Relaxed structures: TiGeO4

The outermost plane of Ti on both faces of a (100) film of TiGeO4 was replaced by Nb, Sn or Hf. The film has 30 atoms in its cell. They relaxed, at the in-plane lattice that an earlier step gave it.

A (100) film of TiGeO4, about 9 Å thick (on the ordered crystal's own axes), relaxed in PBEsol:
30
Lattice="3.7003 0 0 0 9.6727 0 0 0 20.4003" pbc="T T F"
O 1.85 2.853 6.242
O 0 4.36 6.308
O 0 0.659 6.477
O 1.85 6.716 6.472
Ge 0 2.453 6.608
Ti 1.85 4.951 6.586
Ti 0 0.034 8.221
Ge 1.85 7.251 8.32
O 0 7.636 8.303
O 1.85 9.132 8.279
O 0 2.092 8.372
O 1.85 5.202 8.37
O 0 0.517 10.2
Ge 0 2.372 10.2
O 1.85 2.789 10.2
O 0 4.283 10.2
Ti 1.85 4.755 10.2
O 1.85 6.768 10.2
O 0 2.092 12.028
O 1.85 5.202 12.03
Ge 1.85 7.251 12.08
O 0 7.636 12.097
O 1.85 9.132 12.121
Ti 0 0.034 12.18
Ge 0 2.453 13.793
Ti 1.85 4.951 13.814
O 0 0.659 13.923
O 1.85 6.716 13.928
O 0 4.36 14.092
O 1.85 2.853 14.158

A (100) film of TiGeO4, about 9 Å thick (on the ordered crystal's own axes), with Nb for the outermost Ti, relaxed in PBEsol:
30
Lattice="3.7003 0 0 0 9.6727 0 0 0 20.9185" pbc="T T F"
O 0 4.938 5.985
O 1.85 2.969 6.628
Nb 1.85 5.071 6.621
O 0 0.453 6.764
Ge 0 2.258 6.816
O 1.85 6.905 6.844
O 1.85 5.113 8.532
Ti 0 9.628 8.53
O 0 1.982 8.637
Ge 1.85 7.251 8.672
O 0 7.57 8.69
O 1.85 9.097 8.658
O 0 0.447 10.459
Ge 0 2.288 10.459
O 1.85 2.738 10.459
O 0 4.233 10.459
Ti 1.85 4.679 10.459
O 1.85 6.654 10.459
Ge 1.85 7.251 12.246
O 0 7.57 12.229
O 0 1.982 12.281
O 1.85 9.097 12.26
O 1.85 5.113 12.387
Ti 0 9.628 12.389
Ge 0 2.258 14.103
O 1.85 6.905 14.074
O 0 0.453 14.154
O 1.85 2.969 14.29
Nb 1.85 5.071 14.298
O 0 4.938 14.934

A (100) film of TiGeO4, about 9 Å thick (on the ordered crystal's own axes), with Sn for the outermost Ti, relaxed in PBEsol:
30
Lattice="3.7003 0 0 0 9.6727 0 0 0 20.9185" pbc="T T F"
O 0 4.237 6.154
O 1.85 2.805 6.634
O 0 0.616 6.705
Sn 1.85 4.939 6.668
O 1.85 6.887 6.69
Ge 0 2.37 6.872
Ti 0 0.006 8.509
O 1.85 9.148 8.547
O 0 2.092 8.631
O 1.85 5.273 8.626
Ge 1.85 7.238 8.569
O 0 7.669 8.602
O 0 0.531 10.459
Ge 0 2.397 10.459
O 1.85 2.804 10.459
O 0 4.287 10.459
Ti 1.85 4.79 10.459
O 1.85 6.791 10.459
O 0 2.092 12.288
O 1.85 5.273 12.293
Ge 1.85 7.238 12.349
O 0 7.669 12.316
Ti 0 0.006 12.41
O 1.85 9.148 12.372
Ge 0 2.37 14.047
O 0 0.616 14.213
Sn 1.85 4.939 14.25
O 1.85 6.887 14.229
O 1.85 2.805 14.284
O 0 4.237 14.765

A (100) film of TiGeO4, about 9 Å thick (on the ordered crystal's own axes), with Hf for the outermost Ti, relaxed in PBEsol:
30
Lattice="3.7003 0 0 0 9.6727 0 0 0 20.9185" pbc="T T F"
O 0 4.27 6.27
O 1.85 2.748 6.513
O 0 0.571 6.735
Hf 1.85 4.975 6.71
Ge 0 2.344 6.835
O 1.85 6.91 6.793
Ti 0 0.035 8.523
O 0 2.109 8.612
O 1.85 5.159 8.613
Ge 1.85 7.306 8.599
O 1.85 9.183 8.616
O 0 7.678 8.656
O 0 0.562 10.459
Ge 0 2.405 10.459
O 1.85 2.796 10.459
O 0 4.293 10.459
Ti 1.85 4.769 10.459
O 1.85 6.76 10.459
O 0 2.109 12.307
O 1.85 5.159 12.306
Ge 1.85 7.306 12.32
O 0 7.678 12.263
O 1.85 9.183 12.302
Ti 0 0.035 12.396
Ge 0 2.344 14.083
O 1.85 6.91 14.125
O 0 0.571 14.184
Hf 1.85 4.975 14.208
O 1.85 2.748 14.405
O 0 4.27 14.648
